Relaxed structures: Ti2ZnSn

In Ti2ZnSn, every Sn atom was replaced by Al, Ga or Ge. Each began in the structure of Ti2ZnSn, and the atoms and the lattice relaxed within its symmetry.

Ti2ZnSn (I4/mmm), relaxed in rev-vdW-DF2 (VASP):
{"group": "I4/mmm", "cell": {"a": 4.053, "c": 8.277}, "sites": [["Sn", "2b", 0, 0, 0.5], ["Ti", "4d", 0, 0.5, 0.25], ["Zn", "2a", 0, 0, 0]]}

Ti2ZnSn (I4/mmm), relaxed in LAK (VASP):
{"group": "I4/mmm", "cell": {"a": 4.118, "c": 8.401}, "sites": [["Sn", "2b", 0, 0, 0.5], ["Ti", "4d", 0, 0.5, 0.25], ["Zn", "2a", 0, 0, 0]]}

Ti2ZnSn (I4/mmm), relaxed in mBEEF (VASP):
{"group": "I4/mmm", "cell": {"a": 4.056, "c": 8.259}, "sites": [["Sn", "2b", 0, 0, 0.5], ["Ti", "4d", 0, 0.5, 0.25], ["Zn", "2a", 0, 0, 0]]}

Ti2ZnSn (I4/mmm), relaxed in HSE12 (our DFT code):
{"group": "I4/mmm", "cell": {"a": 4.042, "c": 8.321}, "sites": [["Sn", "2b", 0, 0, 0.5], ["Ti", "4d", 0, 0.5, 0.25], ["Zn", "2a", 0, 0, 0]]}

Ti2ZnSn (I4/mmm), relaxed in LDA (CP2K):
{"group": "I4/mmm", "cell": {"a": 3.978, "c": 8.149}, "sites": [["Sn", "2b", 0, 0, 0.5], ["Ti", "4d", 0, 0.5, 0.25], ["Zn", "2a", 0, 0, 0]]}

Ti2ZnAl (I4/mmm), relaxed in PBEsol (our DFT code):
{"group": "I4/mmm", "cell": {"a": 3.911, "c": 7.968}, "sites": [["Al", "2b", 0, 0, 0.5], ["Ti", "4d", 0, 0.5, 0.25], ["Zn", "2a", 0, 0, 0]]}

Ti2ZnAl (I4/mmm), relaxed in LAK (VASP):
{"group": "I4/mmm", "cell": {"a": 4.018, "c": 8.01}, "sites": [["Al", "2b", 0, 0, 0.5], ["Ti", "4d", 0, 0.5, 0.25], ["Zn", "2a", 0, 0, 0]]}

Ti2ZnAl (I4/mmm), relaxed in mBEEF (VASP):
{"group": "I4/mmm", "cell": {"a": 3.934, "c": 8.018}, "sites": [["Al", "2b", 0, 0, 0.5], ["Ti", "4d", 0, 0.5, 0.25], ["Zn", "2a", 0, 0, 0]]}

Ti2ZnAl (I4/mmm), relaxed in HSE12 (our DFT code):
{"group": "I4/mmm", "cell": {"a": 3.994, "c": 7.855}, "sites": [["Al", "2b", 0, 0, 0.5], ["Ti", "4d", 0, 0.5, 0.25], ["Zn", "2a", 0, 0, 0]]}

Ti2ZnAl (I4/mmm), relaxed in HSE06 (our DFT code):
{"group": "I4/mmm", "cell": {"a": 3.988, "c": 7.894}, "sites": [["Al", "2b", 0, 0, 0.5], ["Ti", "4d", 0, 0.5, 0.25], ["Zn", "2a", 0, 0, 0]]}

Ti2ZnAl (I4/mmm), relaxed in LDA (CP2K):
{"group": "I4/mmm", "cell": {"a": 3.859, "c": 7.91}, "sites": [["Al", "2b", 0, 0, 0.5], ["Ti", "4d", 0, 0.5, 0.25], ["Zn", "2a", 0, 0, 0]]}

Ti2ZnGa (I4/mmm), relaxed in PBEsol (our DFT code):
{"group": "I4/mmm", "cell": {"a": 3.956, "c": 7.635}, "sites": [["Ga", "2b", 0, 0, 0.5], ["Ti", "4d", 0, 0.5, 0.25], ["Zn", "2a", 0, 0, 0]]}

Ti2ZnGa (I4/mmm), relaxed in LAK (VASP):
{"group": "I4/mmm", "cell": {"a": 4.068, "c": 7.735}, "sites": [["Ga", "2b", 0, 0, 0.5], ["Ti", "4d", 0, 0.5, 0.25], ["Zn", "2a", 0, 0, 0]]}

Ti2ZnGa (I4/mmm), relaxed in mBEEF (VASP):
{"group": "I4/mmm", "cell": {"a": 3.992, "c": 7.669}, "sites": [["Ga", "2b", 0, 0, 0.5], ["Ti", "4d", 0, 0.5, 0.25], ["Zn", "2a", 0, 0, 0]]}

Ti2ZnGa (I4/mmm), relaxed in HSE12 (our DFT code):
{"group": "I4/mmm", "cell": {"a": 3.994, "c": 7.712}, "sites": [["Ga", "2b", 0, 0, 0.5], ["Ti", "4d", 0, 0.5, 0.25], ["Zn", "2a", 0, 0, 0]]}

Ti2ZnGa (I4/mmm), relaxed in HSE06 (our DFT code):
{"group": "I4/mmm", "cell": {"a": 4.001, "c": 7.703}, "sites": [["Ga", "2b", 0, 0, 0.5], ["Ti", "4d", 0, 0.5, 0.25], ["Zn", "2a", 0, 0, 0]]}

Ti2ZnGa (I4/mmm), relaxed in LDA (CP2K):
{"group": "I4/mmm", "cell": {"a": 3.907, "c": 7.592}, "sites": [["Ga", "2b", 0, 0, 0.5], ["Ti", "4d", 0, 0.5, 0.25], ["Zn", "2a", 0, 0, 0]]}

Ti2ZnGe (I4/mmm), relaxed in PBEsol (our DFT code):
{"group": "I4/mmm", "cell": {"a": 3.913, "c": 7.74}, "sites": [["Ge", "2b", 0, 0, 0.5], ["Ti", "4d", 0, 0.5, 0.25], ["Zn", "2a", 0, 0, 0]]}

Ti2ZnGe (I4/mmm), relaxed in rev-vdW-DF2 (VASP):
{"group": "I4/mmm", "cell": {"a": 3.949, "c": 7.811}, "sites": [["Ge", "2b", 0, 0, 0.5], ["Ti", "4d", 0, 0.5, 0.25], ["Zn", "2a", 0, 0, 0]]}

Ti2ZnGe (I4/mmm), relaxed in LAK (VASP):
{"group": "I4/mmm", "cell": {"a": 3.991, "c": 7.907}, "sites": [["Ge", "2b", 0, 0, 0.5], ["Ti", "4d", 0, 0.5, 0.25], ["Zn", "2a", 0, 0, 0]]}

Ti2ZnGe (I4/mmm), relaxed in mBEEF (VASP):
{"group": "I4/mmm", "cell": {"a": 3.934, "c": 7.805}, "sites": [["Ge", "2b", 0, 0, 0.5], ["Ti", "4d", 0, 0.5, 0.25], ["Zn", "2a", 0, 0, 0]]}

Ti2ZnGe (I4/mmm), relaxed in HSE12 (our DFT code):
{"group": "I4/mmm", "cell": {"a": 3.926, "c": 7.856}, "sites": [["Ge", "2b", 0, 0, 0.5], ["Ti", "4d", 0, 0.5, 0.25], ["Zn", "2a", 0, 0, 0]]}

Ti2ZnGe (I4/mmm), relaxed in HSE06 (our DFT code):
{"group": "I4/mmm", "cell": {"a": 3.934, "c": 7.852}, "sites": [["Ge", "2b", 0, 0, 0.5], ["Ti", "4d", 0, 0.5, 0.25], ["Zn", "2a", 0, 0, 0]]}

Ti2ZnGe (I4/mmm), relaxed in LDA (CP2K):
{"group": "I4/mmm", "cell": {"a": 3.873, "c": 7.676}, "sites": [["Ge", "2b", 0, 0, 0.5], ["Ti", "4d", 0, 0.5, 0.25], ["Zn", "2a", 0, 0, 0]]}

Ti2ZnGa (I4/mmm), held on the lattice of Ti2ZnSn, relaxed in r2SCAN (our DFT code):
{"group": "I4/mmm", "cell": {"a": 4.054, "c": 8.283}, "sites": [["Ga", "2b", 0, 0, 0.5], ["Ti", "4d", 0, 0.5, 0.25], ["Zn", "2a", 0, 0, 0]]}

Ti2ZnGa (I4/mmm), held on the lattice of Ti2ZnSn, relaxed in PBEsol (our DFT code):
{"group": "I4/mmm", "cell": {"a": 4.02, "c": 8.214}, "sites": [["Ga", "2b", 0, 0, 0.5], ["Ti", "4d", 0, 0.5, 0.25], ["Zn", "2a", 0, 0, 0]]}

Ti2ZnGa (I4/mmm), held on the lattice of Ti2ZnSn, relaxed in LAK (VASP):
{"group": "I4/mmm", "cell": {"a": 4.118, "c": 8.401}, "sites": [["Ga", "2b", 0, 0, 0.5], ["Ti", "4d", 0, 0.5, 0.25], ["Zn", "2a", 0, 0, 0]]}

Ti2ZnGa (I4/mmm), held on the lattice of Ti2ZnSn, relaxed in mBEEF (VASP):
{"group": "I4/mmm", "cell": {"a": 4.056, "c": 8.258}, "sites": [["Ga", "2b", 0, 0, 0.5], ["Ti", "4d", 0, 0.5, 0.25], ["Zn", "2a", 0, 0, 0]]}

Ti2ZnGa (I4/mmm), held on the lattice of Ti2ZnSn, relaxed in HSE12 (our DFT code):
{"group": "I4/mmm", "cell": {"a": 4.042, "c": 8.32}, "sites": [["Ga", "2b", 0, 0, 0.5], ["Ti", "4d", 0, 0.5, 0.25], ["Zn", "2a", 0, 0, 0]]}

Ti2ZnGa (I4/mmm), held on the lattice of Ti2ZnSn, relaxed in HSE06 (our DFT code):
{"group": "I4/mmm", "cell": {"a": 4.05, "c": 8.313}, "sites": [["Ga", "2b", 0, 0, 0.5], ["Ti", "4d", 0, 0.5, 0.25], ["Zn", "2a", 0, 0, 0]]}

Ti2ZnGa (I4/mmm), held on the lattice of Ti2ZnSn, relaxed in LDA (CP2K):
{"group": "I4/mmm", "cell": {"a": 3.978, "c": 8.149}, "sites": [["Ga", "2b", 0, 0, 0.5], ["Ti", "4d", 0, 0.5, 0.25], ["Zn", "2a", 0, 0, 0]]}
